Computed properties of MgNiO2 (C2/m)

The starting structure is that of NiO (Fm-3m), with 1/2 of the Ni replaced by Mg in one ordered arrangement.

Our DFT code relaxed the cell in PBE, with our DFT code's soft PAW datasets, plane waves to 420 eV, Gaussian smearing of 0.02 eV. That geometry also served for all-electron WC+U (FLEUR; U = 7 eV on Ni 3d (fully localised limit, J = 0)) and r2SCAN+rVV10 (our DFT code). A copy was also relaxed with the machine-learned potential PET-OMat-S.

Computing times, on virtual CPUs of a shared Intel Xeon (Granite Rapids) server
Method | k-points | One run
PBE (our DFT code) | 8×5×8 | 2.5 min on 4 CPUs
WC+U (FLEUR) | 8×5×8 | not given
r2SCAN+rVV10 (our DFT code) | 8×5×8 | 1.9 min on 4 CPUs
PET-OMat-S | n/a | under 1 s on 1 CPU
One run is the wall time to compute the 12-atom cell from scratch, at fixed geometry with those k-points, plus any analysis of its bands, orbitals and charges, which differs between methods.

PBE often misses the gap of magnetic compounds like this one. Bulk MgNiO2 was computed with parallel spins. At its relaxed geometry under PBE, the lower of two antiparallel starts ends within 15 meV per magnetic atom, so the true order is left open.

{"space_group": "C2/m (No. 12)", "abc_angstrom": [15.494, 2.994, 5.145], "angles": [90, 109.18, 90], "sites": [["O", "4i", 0.083, 0, 0.9151], ["O", "4i", 0.5832, 0, 0.4148], ["O", "4i", 0.25, 0, 0.7489], ["Mg", "4i", 0.1651, 0, 0.3277], ["Mg", "2c", 0, 0, 0.5], ["Ni", "2b", 0, 0.5, 0], ["Ni", "4i", 0.3326, 0, 0.1677]]}

Mg has 6 O at 2.09 to 2.13 Å; Ni has 6 O at 2.10 to 2.12 Å.

Property | Method and value
Spin moment per atom (μB) | WC+U gives 0.50, r2SCAN+rVV10 gives 0.50
Volume per atom (Å³) | PET-OMat-S gives 9.52
Bulk modulus (GPa) | PET-OMat-S gives 163

The hybrid HSE06 in our DFT code has no result, as its electronic state failed the program's own checks.

At 0 K, PBE finds no imaginary vibration at the zone centre.